Orthorhombic SmV6Si6 from first principles

The starting structure is that of DyFe6Ge6 (Cmcm), with Dy replaced by Sm, Fe replaced by V, and Ge replaced by Si.

Method
VASP relaxed the atoms and the lattice in PBE, with PBE PAW potentials (Si, V_pv, Sm_3), a 520 eV cutoff, Gaussian smearing of 0.1 eV and 4×4×5 k-points along the computed cell's own vectors. The spins are collinear and spin–orbit coupling is left out, so no moment has an orbital part. An atom's moment is the part within a sphere round it, so the atoms' moments needn't add up to the cell's.

Computing times, on virtual CPUs of a shared server
Method | k-points | Work | Runs | Total CPU time
PBE (VASP) | 4×4×5 | 1 cell of 26 atoms, relaxed | 5 | 8.4 h
A total includes any relaxation, mostly from another method's geometry, and further runs for band edges, spin states, other properties or references, whose cells and meshes can differ.

The 4f electrons of Sm are frozen in the core, as in Sm³⁺, so no computed moment includes theirs. By Hund's rules the free ion has 0.71 μB, from spin and orbit together, and a crystal's field can lower that. The PBE formation energy is against the pure elements, each relaxed by the same method, and has no fitted corrections. In a test on known compounds, such values lay typically 0.05 eV per atom from measured enthalpies, and over 0.18 in one case of ten. It doesn't show whether the crystal is stable against other compounds.

Results
Property | Method and value
Net spin moment of the 26-atom cell, without the 4f electrons of Sm | PBE gives 0.00 μB
Formation energy | PBE gives −0.481 eV/atom
Volume | PBE gives 14.82 Å³ per atom

In PBE the state given has no atom with a moment of 0.1 μB or more, and no gap or one of under 0.1 eV. Its spins started with sizes of 2.5 μB on V. The crystal was first relaxed from a start with parallel spins, and two other patterns of signs were then tried at that geometry. Both ended with much the same moments as the first. An order that wasn't tried may lie lower. The relaxation kept the symmetry of the atoms and their starting spins. Any distortions of under 0.02 Å were then averaged out.

Structure
The crystal is orthorhombic, Cmcm (No. 63), with a = 8.316 Å, b = 17.909 Å, c = 5.176 Å. These and the sites are of the conventional cell, and the computed one has 26 atoms.

Element | Site | Position | Spin moment in PBE, without the 4f electrons of Sm (μB)
Si | 4c | 0, 0.0412, 1/4 | 0.00
Si | 4c | 0, 0.5414, 1/4 | 0.00
Si | 4c | 0, 0.2127, 1/4 | 0.00
Si | 4c | 0, 0.7035, 1/4 | 0.00
Si | 8g | 0.1475, 0.3749, 1/4 | 0.00
V | 8d | 1/4, 1/4, 0 | 0.00
V | 8e | 0.2521, 0, 0 | 0.00
V | 8g | 0.2508, 0.1250, 1/4 | 0.00
Sm | 4c | 0, 0.1274, 3/4 | 0.00